Relaxed structures: YC3O6H3

In YC3O6H3, every Y atom was replaced by Sc, In or Lu. Each began in the structure of YC3O6H3, and the atoms and the lattice relaxed within its symmetry.

YC3O6H3 (R3m), relaxed in vdW-DF-cx (SIESTA):
{"group": "R3m", "cell": {"a": 10.334, "c": 3.938}, "sites": [["C", "9b", 0.0255, 0.5127, 0.1235], ["H", "9b", 0.1727, 0.3453, 0.1814], ["O", "9b", 0.0829, 0.1657, 0.5115], ["O", "9b", 0.2026, 0.4052, 0.6935], ["Y", "3a", 0, 0, 0.0051]]}

ScC3O6H3 (R3m), unstable to distortion according to a learned potential, relaxed in vdW-DF-cx (SIESTA):
{"group": "R3m", "cell": {"a": 10.003, "c": 3.83}, "sites": [["C", "9b", 0.0226, 0.5113, 0.1237], ["H", "9b", 0.1738, 0.3476, 0.1735], ["O", "9b", 0.0824, 0.1647, 0.5177], ["O", "9b", 0.2068, 0.4136, 0.6973], ["Sc", "3a", 0, 0, 0.9985]]}

InC3O6H3 (R3m), unstable to distortion according to a learned potential, relaxed in PBEsol (our DFT code):
{"group": "R3m", "cell": {"a": 10.053, "c": 3.959}, "sites": [["C", "9b", 0.0191, 0.5096, 0.1227], ["H", "9b", 0.1782, 0.3564, 0.1923], ["In", "3a", 0, 0, 0], ["O", "9b", 0.0851, 0.1702, 0.4996], ["O", "9b", 0.2047, 0.4094, 0.6971]]}

InC3O6H3 (R3m), unstable to distortion according to a learned potential, relaxed in vdW-DF-cx (SIESTA):
{"group": "R3m", "cell": {"a": 10.117, "c": 3.961}, "sites": [["C", "9b", 0.0208, 0.5104, 0.123], ["H", "9b", 0.1774, 0.3549, 0.1863], ["In", "3a", 0, 0, 0.9965], ["O", "9b", 0.0836, 0.1673, 0.501], ["O", "9b", 0.2038, 0.4075, 0.7026]]}

LuC3O6H3 (R3m), relaxed in r2SCAN (our DFT code):
{"group": "R3m", "cell": {"a": 10.242, "c": 3.912}, "sites": [["C", "9b", 0.025, 0.5125, 0.1234], ["H", "9b", 0.1724, 0.3448, 0.1898], ["Lu", "3a", 0, 0, 0.0028], ["O", "9b", 0.0838, 0.1675, 0.51], ["O", "9b", 0.2032, 0.4063, 0.6876]]}

LuC3O6H3 (R3m), relaxed in PBEsol (our DFT code):
{"group": "R3m", "cell": {"a": 10.228, "c": 3.884}, "sites": [["C", "9b", 0.0249, 0.5124, 0.1237], ["H", "9b", 0.1728, 0.3455, 0.1844], ["Lu", "3a", 0, 0, 0.0041], ["O", "9b", 0.0835, 0.1669, 0.5113], ["O", "9b", 0.2033, 0.4066, 0.691]]}

LuC3O6H3 (R3m), relaxed in vdW-DF-cx (SIESTA):
{"group": "R3m", "cell": {"a": 10.228, "c": 3.895}, "sites": [["C", "9b", 0.0248, 0.5124, 0.1234], ["H", "9b", 0.1731, 0.3461, 0.1785], ["Lu", "3a", 0, 0, 0.0046], ["O", "9b", 0.0825, 0.165, 0.5125], ["O", "9b", 0.2036, 0.4071, 0.6958]]}

ScC3O6H3 (R3m), held on the lattice of YC3O6H3, relaxed in r2SCAN (our DFT code):
{"group": "R3m", "cell": {"a": 10.36, "c": 3.963}, "sites": [["C", "9b", 0.0206, 0.5103, 0.1322], ["H", "9b", 0.1714, 0.3427, 0.1974], ["O", "9b", 0.0871, 0.1743, 0.53], ["O", "9b", 0.2082, 0.4164, 0.6798], ["Sc", "3a", 0, 0, 0.9173]]}

ScC3O6H3 (R3m), held on the lattice of YC3O6H3, relaxed in PBEsol (our DFT code):
{"group": "R3m", "cell": {"a": 10.337, "c": 3.928}, "sites": [["C", "9b", 0.0209, 0.5104, 0.1319], ["H", "9b", 0.1717, 0.3434, 0.1914], ["O", "9b", 0.0865, 0.173, 0.53], ["O", "9b", 0.2082, 0.4163, 0.683], ["Sc", "3a", 0, 0, 0.9264]]}

ScC3O6H3 (R3m), held on the lattice of YC3O6H3, relaxed in vdW-DF-cx (SIESTA):
{"group": "R3m", "cell": {"a": 10.334, "c": 3.938}, "sites": [["C", "9b", 0.0216, 0.5108, 0.1302], ["H", "9b", 0.1723, 0.3445, 0.1849], ["O", "9b", 0.0849, 0.1698, 0.5262], ["O", "9b", 0.2079, 0.4158, 0.6884], ["Sc", "3a", 0, 0, 0.9463]]}
